ScZrZn3 (Cmcm)

The starting structure is a calculated one from the Alexandria database (agm005895160).

The geometry is from r2SCAN (our DFT code, 500 eV cutoff) under symmetry constraints. Single-point runs followed with the hybrid HSE06 (our DFT code). Values from PBEsol (our DFT code) and the machine-learned potential PET-OMat-S follow a separate relaxation.

Computing times, on virtual CPUs of a shared AMD EPYC server
Method | k-points | One run
r2SCAN (our DFT code) | 10×8×10 | 94 s on 2 CPUs
r2SCAN (VASP) | 10×8×10 | not given
PBEsol (our DFT code) | 10×8×10 | 1.8 min on 1 CPU
r2SCAN+D3(BJ)-ATM (our DFT code) | 10×8×10 | 1.7 min on 2 CPUs
HSE06 (our DFT code) | 10×8×10 | 2.2 min on 16 CPUs
PET-OMat-S | n/a | under 1 s on 1 CPU
One run is the wall time to compute the 10-atom cell from scratch, at fixed geometry with those k-points, plus any analysis of its bands, orbitals and charges, which differs between methods.

HSE06 tends to make a metal's bands too wide and its moments too large, so a GGA is often nearer to measurement. The density of states is a broadened average over interpolated bands, and can be 20% or more from the value at the Fermi level itself.

Property | Method and value
Formation energy (eV/atom) | r2SCAN gives −0.343, PBEsol gives −0.308, PET-OMat-S gives −0.301
Volume per atom (Å³) | r2SCAN gives 17.82, PBEsol gives 17.33, PET-OMat-S gives 18.15
Bulk modulus (GPa) | PBEsol gives 98, PET-OMat-S gives 88
Density of states at E_F (states/eV per atom) | r2SCAN gives 0.74, HSE06 gives 0.57, PBEsol gives 0.87
Shear modulus (GPa) | PBEsol gives 49, PET-OMat-S gives 46
Debye temperature from elasticity (K) | PBEsol gives 356, PET-OMat-S gives 346

It has no band gap in r2SCAN, and the states at the Fermi level are mainly Zr d and Sc d. It has none in HSE06 either.

At 0 K, PBEsol finds no imaginary vibration at the zone centre, though PET-OMat-S finds it unstable, with imaginary vibration in a supercell of 80 atoms (down to 39i cm⁻¹).

The crystal is orthorhombic (Cmcm). Its primitive cell in POSCAR format:
ScZrZn3
1.0
3.2757 0 0
0 0 4.2626
1.6379 -12.7594 0
Sc Zn Zr
2 6 2
Direct
0.211 0.75 0.5781
0.789 0.25 0.4219
0.3266 0.75 0.3469
0.6734 0.25 0.6531
0.5236 0.75 0.9529
0.4764 0.25 0.0471
0.6198 0.75 0.7603
0.3802 0.25 0.2397
0.9271 0.75 0.1458
0.0729 0.25 0.8542